Relaxed structures: Mn3Co2Ni7

One point defect at a time was put into Mn3Co2Ni7: Ni vacancy (site 2 of 5); Ni vacancy (site 4 of 5); Ni vacancy (site 5 of 5). The perfect cell has 24 atoms. Its lattice was held, and the atoms relaxed.

Mn3Co2Ni7 (P2/m), spin-polarized, relaxed in r2SCAN:
{"group": "P2/m", "cell": {"a": 5.031, "b": 3.59, "c": 7.869, "beta": 106.72}, "sites": [["Co", "2n", 0.1626, 0.5, 0.3349], ["Mn", "1g", 0.5, 0, 0.5], ["Mn", "2m", 0.1753, 0, 0.8363], ["Ni", "1b", 0, 0.5, 0], ["Ni", "1c", 0, 0, 0.5], ["Ni", "1e", 0.5, 0.5, 0], ["Ni", "2m", 0.3289, 0, 0.1673], ["Ni", "2n", 0.337, 0.5, 0.6678]]}

A neutral Ni vacancy (site 2 of 5) in Mn3Co2Ni7 (P2/m), 24-atom cell, spin-polarized, relaxed in r2SCAN:
{"group": "C2/m", "cell": {"a": 10.062, "b": 7.181, "c": 7.869, "beta": 106.72}, "sites": [["Co", "8j", 0.0795, 0.2506, 0.3384], ["Mn", "4i", 0.0875, 0.5, 0.8384], ["Mn", "4i", 0.089, 0, 0.8284], ["Mn", "4i", 0.2436, 0, 0.5028], ["Ni", "2d", 0, 0.5, 0.5], ["Ni", "4e", 0.25, 0.25, 0], ["Ni", "4g", 0, 0.2479, 0], ["Ni", "4i", 0.16, 0, 0.1668], ["Ni", "4i", 0.1642, 0.5, 0.1696], ["Ni", "8j", 0.1713, 0.2576, 0.6691]]}

A neutral Ni vacancy (site 2 of 5) in Mn3Co2Ni7 (P2/m), 24-atom cell, spin-polarized, relaxed in PBEsol:
{"group": "C2/m", "cell": {"a": 9.905, "b": 6.933, "c": 7.88, "beta": 109.5}, "sites": [["Co", "8j", 0.0848, 0.2517, 0.3364], ["Mn", "4i", 0.0784, 0, 0.821], ["Mn", "4i", 0.0811, 0.5, 0.8322], ["Mn", "4i", 0.2431, 0, 0.4987], ["Ni", "2d", 0, 0.5, 0.5], ["Ni", "4e", 0.25, 0.25, 0], ["Ni", "4g", 0, 0.2493, 0], ["Ni", "4i", 0.1662, 0, 0.166], ["Ni", "4i", 0.1688, 0.5, 0.1688], ["Ni", "8j", 0.1647, 0.2508, 0.664]]}

A neutral Ni vacancy (site 4 of 5) in Mn3Co2Ni7 (P2/m), 24-atom cell, spin-polarized, relaxed in r2SCAN:
{"group": "C2/m", "cell": {"a": 10.062, "b": 7.181, "c": 7.869, "beta": 106.72}, "sites": [["Co", "4i", 0.0822, 0.5, 0.335], ["Co", "4i", 0.0867, 0, 0.3347], ["Mn", "4f", 0.25, 0.25, 0.5], ["Mn", "8j", 0.0824, 0.2421, 0.842], ["Ni", "2b", 0, 0.5, 0], ["Ni", "4h", 0, 0.248, 0.5], ["Ni", "4i", 0.1651, 0.5, 0.6705], ["Ni", "4i", 0.1659, 0, 0.6692], ["Ni", "4i", 0.2471, 0.5, 0.9964], ["Ni", "8j", 0.17, 0.2514, 0.1711]]}

A neutral Ni vacancy (site 4 of 5) in Mn3Co2Ni7 (P2/m), 24-atom cell, spin-polarized, relaxed in PBEsol:
{"group": "C2/m", "cell": {"a": 9.905, "b": 6.933, "c": 7.88, "beta": 109.5}, "sites": [["Co", "4i", 0.0853, 0.5, 0.3336], ["Co", "4i", 0.0881, 0, 0.3341], ["Mn", "4f", 0.25, 0.25, 0.5], ["Mn", "8j", 0.0779, 0.2426, 0.8361], ["Ni", "2b", 0, 0.5, 0], ["Ni", "4h", 0, 0.2488, 0.5], ["Ni", "4i", 0.1642, 0.5, 0.6673], ["Ni", "4i", 0.1653, 0, 0.6674], ["Ni", "4i", 0.2481, 0.5, 0.9977], ["Ni", "8j", 0.1691, 0.2471, 0.1673]]}

A neutral Ni vacancy (site 5 of 5) in Mn3Co2Ni7 (P2/m), 24-atom cell, spin-polarized, relaxed in r2SCAN:
{"group": "C2/m", "cell": {"a": 10.062, "b": 7.181, "c": 7.869, "beta": 106.72}, "sites": [["Co", "4i", 0.1718, 0, 0.6668], ["Co", "4i", 0.172, 0.5, 0.6688], ["Mn", "4h", 0, 0.2485, 0.5], ["Mn", "8j", 0.1544, 0.2589, 0.1587], ["Ni", "2a", 0, 0, 0], ["Ni", "4f", 0.25, 0.25, 0.5], ["Ni", "4i", 0.0784, 0.5, 0.336], ["Ni", "4i", 0.0809, 0, 0.3313], ["Ni", "4i", 0.2476, 0, 0.0042], ["Ni", "8j", 0.0899, 0.2484, 0.8297]]}

A neutral Ni vacancy (site 5 of 5) in Mn3Co2Ni7 (P2/m), 24-atom cell, spin-polarized, relaxed in PBEsol:
{"group": "C2/m", "cell": {"a": 9.905, "b": 6.933, "c": 7.88, "beta": 109.5}, "sites": [["Co", "4i", 0.1661, 0, 0.6661], ["Co", "4i", 0.1662, 0.5, 0.6686], ["Mn", "4h", 0, 0.2488, 0.5], ["Mn", "8j", 0.1631, 0.26, 0.1633], ["Ni", "2a", 0, 0, 0], ["Ni", "4f", 0.25, 0.25, 0.5], ["Ni", "4i", 0.0825, 0.5, 0.3368], ["Ni", "4i", 0.0837, 0, 0.3325], ["Ni", "4i", 0.2479, 0, 0.0025], ["Ni", "8j", 0.0839, 0.2517, 0.8323]]}
